Relaxed structures: Zr8CN7

One point defect at a time was put into Zr8CN7: N vacancy (site 1 of 4); Zr vacancy (site 2 of 4); O interstitial. The perfect cell has 32 atoms. Its lattice was held, and the atoms relaxed.

A neutral N vacancy (site 1 of 4) in Zr8CN7 (P4/mmm), 32-atom cell, relaxed in r2SCAN:
{"group": "I4/mmm", "cell": {"a": 6.507, "c": 18.421}, "sites": [["C", "4d", 0, 0.5, 0.25], ["N", "2b", 0, 0, 0.5], ["N", "4c", 0, 0.5, 0], ["N", "4e", 0, 0, 0.25], ["N", "16m", 0.2484, 0.2484, 0.3745], ["Zr", "4e", 0, 0, 0.1261], ["Zr", "4e", 0, 0, 0.3762], ["Zr", "8f", 0.25, 0.25, 0.25], ["Zr", "8g", 0, 0.5, 0.1248], ["Zr", "8h", 0.248, 0.248, 0.5]]}

A neutral N vacancy (site 1 of 4) in Zr8CN7 (P4/mmm), 32-atom cell, relaxed in PBEsol:
{"group": "I4/mmm", "cell": {"a": 6.46, "c": 18.271}, "sites": [["C", "4d", 0, 0.5, 0.25], ["N", "2b", 0, 0, 0.5], ["N", "4c", 0, 0.5, 0], ["N", "4e", 0, 0, 0.2498], ["N", "16m", 0.2497, 0.2497, 0.3749], ["Zr", "4e", 0, 0, 0.1274], ["Zr", "4e", 0, 0, 0.3752], ["Zr", "8f", 0.25, 0.25, 0.25], ["Zr", "8g", 0, 0.5, 0.1245], ["Zr", "8h", 0.2453, 0.2453, 0.5]]}

A neutral Zr vacancy (site 2 of 4) in Zr8CN7 (P4/mmm), 32-atom cell, relaxed in r2SCAN:
{"group": "Fmmm", "cell": {"a": 9.202, "b": 9.202, "c": 18.421}, "sites": [["C", "8g", 0.245, 0, 0], ["N", "8c", 0, 0.25, 0.25], ["N", "8d", 0.25, 0, 0.25], ["N", "8h", 0, 0.2417, 0], ["N", "8i", 0, 0, 0.1244], ["N", "8i", 0, 0, 0.367], ["N", "16j", 0.25, 0.25, 0.1254], ["Zr", "4a", 0, 0, 0], ["Zr", "8e", 0.25, 0.25, 0], ["Zr", "8f", 0.25, 0.25, 0.25], ["Zr", "8i", 0, 0, 0.2468], ["Zr", "16m", 0, 0.244, 0.3796], ["Zr", "16n", 0.2453, 0, 0.3795]]}

A neutral Zr vacancy (site 2 of 4) in Zr8CN7 (P4/mmm), 32-atom cell, relaxed in PBEsol:
{"group": "Fmmm", "cell": {"a": 9.135, "b": 9.135, "c": 18.271}, "sites": [["C", "8g", 0.2457, 0, 0], ["N", "8c", 0, 0.25, 0.25], ["N", "8d", 0.25, 0, 0.25], ["N", "8h", 0, 0.2428, 0], ["N", "8i", 0, 0, 0.1241], ["N", "8i", 0, 0, 0.3679], ["N", "16j", 0.25, 0.25, 0.1252], ["Zr", "4a", 0, 0, 0], ["Zr", "8e", 0.25, 0.25, 0], ["Zr", "8f", 0.25, 0.25, 0.25], ["Zr", "8i", 0, 0, 0.2468], ["Zr", "16m", 0, 0.2444, 0.379], ["Zr", "16n", 0.2457, 0, 0.3786]]}

A neutral O interstitial in Zr8CN7 (P4/mmm), 32-atom cell, relaxed in r2SCAN:
33
Lattice="-4.6011 4.6011 0 -4.6011 -4.6011 0 0 -4.6011 9.2105" pbc="T T T"
N -4.6 -0.001 0.017
N -6.891 2.29 0.02
N -4.74 -2.464 2.11
N -2.137 0.139 2.11
Zr -4.631 0.03 2.247
Zr -4.586 -4.616 2.257
Zr -6.892 -2.31 2.323
Zr -2.292 -2.309 2.315
N -6.877 0.022 2.27
N -4.623 2.276 2.27
O -3.483 -1.118 3.435
Zr -4.606 -6.904 4.63
Zr -6.886 -4.597 4.634
N -4.63 -4.572 4.634
Zr -2.298 -4.596 4.63
C -6.883 -2.319 4.629
Zr -4.605 -2.317 4.634
C -2.182 -2.419 4.75
N -4.741 0.14 4.821
N -4.602 -6.903 6.925
N -6.898 -4.595 6.902
Zr -4.603 -4.599 6.949
N -2.299 -4.6 6.925
Zr -6.904 -2.298 6.893
N -4.608 -2.304 6.902
Zr -2.298 -2.303 6.892
Zr -4.6 -0.001 6.942
Zr -4.597 -6.903 9.192
Zr -6.898 -4.604 9.193
Zr -2.299 -4.605 9.192
N -0.002 -4.599 9.205
Zr -4.599 -2.305 9.193
N -2.301 -2.3 9.2

A neutral O interstitial in Zr8CN7 (P4/mmm), 32-atom cell, relaxed in PBEsol:
33
Lattice="-4.5676 4.5676 0 -4.5676 -4.5676 0 0 -4.5676 9.1355" pbc="T T T"
N -4.567 0 0.014
N -6.842 2.275 0.016
N -4.704 -2.436 2.107
N -2.132 0.136 2.107
Zr -4.555 -4.58 2.245
Zr -4.595 0.027 2.234
Zr -6.847 -2.288 2.293
Zr -2.269 -2.299 2.278
N -6.83 0.018 2.257
N -4.586 2.262 2.257
O -3.445 -1.123 3.411
Zr -4.572 -6.852 4.591
Zr -6.833 -4.559 4.601
Zr -2.283 -4.563 4.591
N -4.593 -4.542 4.593
C -6.837 -2.298 4.592
Zr -4.576 -2.302 4.601
C -2.171 -2.397 4.704
N -4.699 0.132 4.761
N -6.848 -4.561 6.846
Zr -6.854 -2.281 6.848
N -4.574 -2.287 6.846
Zr -2.282 -2.286 6.846
N -4.569 -6.854 6.864
Zr -4.569 -4.567 6.887
N -2.282 -4.566 6.864
Zr -4.568 0 6.882
Zr -4.565 -6.853 9.116
Zr -6.849 -4.57 9.117
Zr -2.283 -4.57 9.116
N -0.002 -4.565 9.131
Zr -4.565 -2.286 9.117
N -2.283 -2.285 9.128
